Relaxed structures: Ru3PtPd2Si3

One point defect at a time was put into Ru3PtPd2Si3: Ru vacancy (next to 3 Pd, 2 Pt, 3 Ru and 5 Si); Pt vacancy. The perfect cell has 36 atoms. Its lattice was held, and the atoms relaxed.

Ru3PtPd2Si3 (Pm), relaxed in r2SCAN+rVV10:
{"group": "Pm", "cell": {"a": 6.085, "b": 3.758, "c": 6.154, "beta": 117.49}, "sites": [["Pd", "1a", 0.7404, 0, 0.7372], ["Pd", "1b", 0.0361, 0.5, 0.6235], ["Pt", "1a", 0.9989, 0, 0.267], ["Ru", "1a", 0.252, 0, 0.9974], ["Ru", "1b", 0.41, 0.5, 0.3717], ["Ru", "1b", 0.5806, 0.5, 0.0028], ["Si", "1a", 0.3371, 0, 0.667], ["Si", "1a", 0.6453, 0, 0.3212], ["Si", "1b", 0.9996, 0.5, 0.0122]]}

A neutral Ru vacancy (next to 3 Pd, 2 Pt, 3 Ru and 5 Si) in Ru3PtPd2Si3 (Pm), 36-atom cell, relaxed in r2SCAN:
35
Lattice="6.3721 3.7706 0.0484 -6.3721 3.7706 -0.0484 0.0795 0 10.486" pbc="T T T"
Ru 2.564 5.656 0.021
Si 0.071 5.656 0.055
Pt -5.532 3.779 1.373
Pt 0.84 3.762 1.421
Si -3.162 3.767 1.693
Si 3.21 3.774 1.741
Ru -1.31 1.885 2.187
Ru -1.357 5.656 2.169
Pd 2.121 1.885 3.089
Pd 2.093 5.656 3.101
Si -0.095 3.776 3.555
Si 6.277 3.765 3.604
Ru -2.382 3.782 3.885
Ru 3.99 3.759 3.933
Ru -0.653 1.885 5.037
Ru -0.666 5.656 4.985
Si -3.071 1.885 5.207
Pd -4.822 3.75 5.221
Pd 1.55 3.791 5.27
Si -3.101 5.656 5.313
Pt -2.331 3.717 6.628
Pt 4.041 3.824 6.677
Si 0.02 0.056 6.983
Si 0.02 3.715 6.983
Ru 1.983 1.885 7.495
Pd -1.051 5.656 8.234
Pd -1.041 1.885 8.331
Si -3.22 3.721 8.791
Si 3.152 3.82 8.839
Ru -5.483 3.734 9.085
Ru 0.889 3.807 9.133
Ru 2.601 1.885 10.306
Pd -1.559 3.772 10.442
Si 0.181 1.885 10.479
Pd 4.813 3.769 10.491

A neutral Ru vacancy (next to 3 Pd, 2 Pt, 3 Ru and 5 Si) in Ru3PtPd2Si3 (Pm), 36-atom cell, relaxed in PBEsol:
35
Lattice="6.3118 3.7461 0.0267 -6.3118 3.7461 -0.0267 0.043 0 10.4863" pbc="T T T"
Si 0.041 5.619 0.067
Ru 2.549 5.619 0.075
Pt 0.825 3.719 1.401
Pt -5.487 3.773 1.374
Si 3.176 3.725 1.724
Si -3.136 3.767 1.697
Ru -1.312 1.873 2.204
Ru -1.338 5.619 2.175
Pd 2.012 1.873 3.129
Pd 2.012 5.619 3.092
Si -0.084 3.751 3.548
Si 6.227 3.741 3.575
Ru 3.94 3.736 3.912
Ru -2.372 3.756 3.885
Ru -0.682 5.619 5.008
Ru -0.642 1.873 5.053
Si -3.076 1.873 5.211
Pd -4.782 3.711 5.243
Pd 1.53 3.781 5.269
Si -3.124 5.619 5.319
Pt -2.321 3.696 6.615
Pt 3.991 3.796 6.642
Si 0.012 3.757 6.98
Si 0.012 7.481 6.98
Ru 1.928 1.873 7.503
Pd -1.035 1.873 8.298
Pd -1.167 5.619 8.296
Si -3.195 3.665 8.781
Si 3.117 3.827 8.808
Ru -5.449 3.679 9.101
Ru 0.862 3.813 9.128
Ru 2.571 1.873 10.31
Si 0.153 1.873 10.437
Pd -1.569 3.718 10.449
Pd 4.743 3.774 10.476

A neutral Ru vacancy (next to 3 Pd, 2 Pt, 3 Ru and 5 Si) in Ru3PtPd2Si3 (Pm), 36-atom cell, relaxed in r2SCAN+rVV10:
35
Lattice="6.3499 3.7575 0.0401 -6.3499 3.7575 -0.0401 0.0658 0 10.4627" pbc="T T T"
Ru 2.562 5.636 0.043
Si 0.065 5.636 0.06
Pt 0.833 3.742 1.413
Pt -5.517 3.773 1.373
Si -3.154 3.765 1.688
Si 3.196 3.75 1.728
Ru -1.317 1.879 2.182
Ru -1.349 5.636 2.164
Pd 2.083 1.879 3.096
Pd 2.066 5.636 3.092
Si -0.096 3.763 3.546
Si 6.254 3.752 3.586
Ru 3.969 3.747 3.917
Ru -2.381 3.768 3.877
Ru -0.648 1.879 5.031
Ru -0.67 5.636 4.987
Si -3.071 1.879 5.203
Pd -4.807 3.731 5.216
Pd 1.543 3.784 5.256
Si -3.106 5.636 5.304
Pt -2.329 3.706 6.612
Pt 4.021 3.809 6.652
Si 0.017 0.03 6.964
Si 0.017 3.728 6.964
Ru 1.963 1.879 7.478
Pd -1.087 5.636 8.235
Pd -1.036 1.879 8.299
Si -3.214 3.695 8.769
Si 3.136 3.82 8.809
Ru -5.47 3.71 9.07
Ru 0.88 3.805 9.11
Ru 2.589 1.879 10.287
Si 0.17 1.879 10.443
Pd -1.562 3.751 10.418
Pd 4.788 3.765 10.458

A neutral Pt vacancy in Ru3PtPd2Si3 (Pm), 36-atom cell, relaxed in r2SCAN:
35
Lattice="6.3721 3.7706 0.0484 -6.3721 3.7706 -0.0484 0.0795 0 10.486" pbc="T T T"
Pd -1.582 3.771 -0.008
Pd 4.727 3.771 0.058
Si 0.14 1.95 0.153
Si 0.14 5.591 0.153
Pt -5.52 3.771 1.376
Si 2.951 3.771 1.629
Si -3.17 3.771 1.685
Ru -1.18 1.973 2.193
Ru -1.18 5.568 2.193
Pd 1.852 2.031 3.034
Pd 1.852 5.51 3.034
Si -0.028 3.771 3.367
Si 6.191 3.771 3.582
Ru 3.902 3.771 3.824
Ru -2.389 3.771 3.866
Ru -0.719 1.903 4.966
Ru -0.719 5.638 4.966
Pd -4.847 3.771 5.174
Si 3.22 1.902 5.284
Pd 1.504 3.771 5.264
Si 3.22 5.639 5.284
Pt -2.246 3.771 6.605
Pt 4.119 3.771 6.65
Si -6.281 3.771 6.961
Si 0.103 3.771 7.073
Ru 2.008 1.889 7.518
Ru 2.008 5.652 7.518
Pd -0.964 1.897 8.341
Pd -0.964 5.644 8.341
Si -3.178 3.771 8.767
Si 3.183 3.771 8.816
Ru -5.463 3.771 9.136
Ru 0.908 3.771 9.262
Ru 2.631 1.878 10.427
Ru 2.631 5.664 10.427

A neutral Pt vacancy in Ru3PtPd2Si3 (Pm), 36-atom cell, relaxed in PBEsol:
35
Lattice="6.3118 3.7461 0.0267 -6.3118 3.7461 -0.0267 0.043 0 10.4863" pbc="T T T"
Pd -1.548 3.746 0.021
Pd 4.697 3.746 0.055
Si 0.13 1.948 0.159
Si 0.13 5.544 0.159
Pt -5.473 3.746 1.38
Si 2.904 3.746 1.614
Si -3.14 3.746 1.701
Ru -1.213 1.937 2.203
Ru -1.213 5.555 2.203
Pd 1.815 1.992 3.036
Pd 1.815 5.5 3.036
Si -0.009 3.746 3.32
Si 6.139 3.746 3.556
Ru 3.846 3.746 3.808
Ru -2.358 3.746 3.872
Ru -0.719 1.891 4.986
Ru -0.719 5.601 4.986
Pd -4.808 3.746 5.194
Pd 1.469 3.746 5.249
Si 3.152 1.887 5.264
Si 3.152 5.605 5.264
Pt -2.246 3.746 6.595
Pt 4.059 3.746 6.612
Si -6.24 3.746 6.981
Si 0.085 3.746 7.068
Ru 1.957 1.875 7.51
Ru 1.957 5.617 7.51
Pd -1.034 1.885 8.368
Pd -1.034 5.607 8.368
Si -3.144 3.746 8.774
Si 3.159 3.746 8.793
Ru -5.434 3.746 9.153
Ru 0.884 3.746 9.25
Ru 2.588 1.865 10.428
Ru 2.588 5.627 10.428

A neutral Pt vacancy in Ru3PtPd2Si3 (Pm), 36-atom cell, relaxed in r2SCAN+rVV10:
35
Lattice="6.3499 3.7575 0.0401 -6.3499 3.7575 -0.0401 0.0658 0 10.4627" pbc="T T T"
Pd -1.57 3.758 -0.004
Pd 4.717 3.758 0.054
Si 0.14 1.946 0.156
Si 0.14 5.569 0.156
Pt -5.503 3.758 1.378
Si 2.932 3.758 1.618
Si -3.159 3.758 1.683
Ru -1.19 1.961 2.188
Ru -1.19 5.554 2.188
Pd 1.835 2.018 3.029
Pd 1.835 5.497 3.029
Si -0.028 3.758 3.349
Si 6.169 3.758 3.566
Ru 3.881 3.758 3.809
Ru -2.384 3.758 3.859
Ru -0.717 1.897 4.965
Ru -0.717 5.618 4.965
Pd -4.833 3.758 5.169
Pd 1.494 3.758 5.248
Si 3.199 1.895 5.265
Si 3.199 5.62 5.265
Pt -2.248 3.758 6.589
Pt 4.095 3.758 6.624
Si -6.268 3.758 6.95
Si 0.095 3.758 7.053
Ru 1.988 1.883 7.497
Ru 1.988 5.632 7.497
Pd -0.985 1.89 8.329
Pd -0.985 5.625 8.329
Si -3.17 3.758 8.749
Si 3.171 3.758 8.789
Ru -5.454 3.758 9.123
Ru 0.898 3.758 9.239
Ru 2.617 1.871 10.407
Ru 2.617 5.644 10.407
